Relaxed structures: Sr2IrCd

Biaxial strain was applied to Sr2IrCd in the (001) plane. Positive strain is tensile. Indices refer to the conventional cell of the ordered crystal (Cm). On the hexagonal axes of the simpler crystal in which Cd and Ir aren't told apart, (001) is of the type {0001}. The atoms and the rest of the lattice relaxed, so that the only stress is the imposed one.

Sr2IrCd (Cm), relaxed in vdW-DF3-opt2 (Quantum ESPRESSO):
{"group": "Cm", "cell": {"a": 8.012, "b": 4.626, "c": 7.857, "beta": 109.96}, "sites": [["Cd", "2a", 0.25, 0, 0.7499], ["Ir", "2a", 0.0844, 0.5, 0.7532], ["Sr", "2a", 0.0029, 0, 0.0076], ["Sr", "2a", 0.3309, 0.5, 0.494]]}

Sr2IrCd (Cm), relaxed in optB88-vdW (VASP):
{"group": "Cm", "cell": {"a": 8.072, "b": 4.659, "c": 7.844, "beta": 110.11}, "sites": [["Cd", "2a", 0.2499, 0, 0.7496], ["Ir", "2a", 0.0844, 0.5, 0.7534], ["Sr", "2a", 0.0031, 0, 0.0086], ["Sr", "2a", 0.3308, 0.5, 0.4929]]}

Sr2IrCd (Cm), relaxed in r2SCAN (our DFT code):
{"group": "Cm", "cell": {"a": 7.985, "b": 4.608, "c": 8.233, "beta": 109.0}, "sites": [["Cd", "2a", 0.2501, 0, 0.7504], ["Ir", "2a", 0.084, 0.5, 0.7523], ["Sr", "2a", 0.0005, 0, 0.9999], ["Sr", "2a", 0.3335, 0.5, 0.502]]}

Sr2IrCd (Cm), relaxed in HSE06 (our DFT code):
{"group": "Cm", "cell": {"a": 8.047, "b": 4.64, "c": 8.151, "beta": 109.42}, "sites": [["Cd", "2a", 0.2502, 0, 0.7507], ["Ir", "2a", 0.0838, 0.5, 0.7521], ["Sr", "2a", 0.0004, 0, 0.9992], ["Sr", "2a", 0.3338, 0.5, 0.5027]]}

Sr2IrCd (Cm), +0.75% biaxial strain in the (001) plane, relaxed in PBEsol (our DFT code):
{"group": "Cm", "cell": {"a": 8.007, "b": 4.615, "c": 7.911, "beta": 109.76}, "sites": [["Cd", "2a", 0.2501, 0, 0.7502], ["Ir", "2a", 0.084, 0.5, 0.7526], ["Sr", "2a", 0.0012, 0, 0.0027], ["Sr", "2a", 0.333, 0.5, 0.4991]]}

Sr2IrCd (Cm), +1.5% biaxial strain in the (001) plane, relaxed in PBEsol (our DFT code):
{"group": "Cm", "cell": {"a": 8.066, "b": 4.65, "c": 7.842, "beta": 110.04}, "sites": [["Cd", "2a", 0.25, 0, 0.7502], ["Ir", "2a", 0.084, 0.5, 0.7528], ["Sr", "2a", 0.0011, 0, 0.0029], ["Sr", "2a", 0.3331, 0.5, 0.4988]]}

Sr2IrCd (Cm), +1.5% biaxial strain in the (001) plane, relaxed in r2SCAN (our DFT code):
{"group": "Cm", "cell": {"a": 8.107, "b": 4.675, "c": 8.144, "beta": 109.48}, "sites": [["Cd", "2a", 0.2501, 0, 0.7503], ["Ir", "2a", 0.084, 0.5, 0.7525], ["Sr", "2a", 0.0002, 0, 0.9991], ["Sr", "2a", 0.3339, 0.5, 0.5028]]}

Sr2IrCd (Cm), +2.25% biaxial strain in the (001) plane, relaxed in PBEsol (our DFT code):
{"group": "Cm", "cell": {"a": 8.126, "b": 4.684, "c": 7.765, "beta": 110.36}, "sites": [["Cd", "2a", 0.25, 0, 0.7501], ["Ir", "2a", 0.0841, 0.5, 0.753], ["Sr", "2a", 0.0011, 0, 0.0034], ["Sr", "2a", 0.3331, 0.5, 0.4982]]}

Sr2IrCd (Cm), +2.25% biaxial strain in the (001) plane, relaxed in vdW-DF3-opt2 (Quantum ESPRESSO):
{"group": "Cm", "cell": {"a": 8.197, "b": 4.728, "c": 7.616, "beta": 111.02}, "sites": [["Cd", "2a", 0.2498, 0, 0.7495], ["Ir", "2a", 0.0845, 0.5, 0.754], ["Sr", "2a", 0.0031, 0, 0.0092], ["Sr", "2a", 0.3308, 0.5, 0.4919]]}

Sr2IrCd (Cm), +2.25% biaxial strain in the (001) plane, relaxed in optB88-vdW (VASP):
{"group": "Cm", "cell": {"a": 8.256, "b": 4.762, "c": 7.571, "beta": 111.32}, "sites": [["Cd", "2a", 0.2497, 0, 0.7491], ["Ir", "2a", 0.0846, 0.5, 0.7545], ["Sr", "2a", 0.0038, 0, 0.011], ["Sr", "2a", 0.3302, 0.5, 0.49]]}

Sr2IrCd (Cm), +2.25% biaxial strain in the (001) plane, relaxed in r2SCAN (our DFT code):
{"group": "Cm", "cell": {"a": 8.167, "b": 4.71, "c": 8.084, "beta": 109.74}, "sites": [["Cd", "2a", 0.2501, 0, 0.7502], ["Ir", "2a", 0.084, 0.5, 0.7526], ["Sr", "2a", 0.0001, 0, 0.9991], ["Sr", "2a", 0.334, 0.5, 0.5027]]}

Sr2IrCd (Cm), +2.25% biaxial strain in the (001) plane, other dimensions held, relaxed in PBEsol (our DFT code):
{"group": "Cm", "cell": {"a": 8.126, "b": 4.684, "c": 7.993, "beta": 109.87}, "sites": [["Cd", "2a", 0.2501, 0, 0.7504], ["Ir", "2a", 0.0839, 0.5, 0.7524], ["Sr", "2a", 0.3347, 0.5, 0.5042], ["Sr", "2a", 0.4995, 0.5, 0.9976]]}
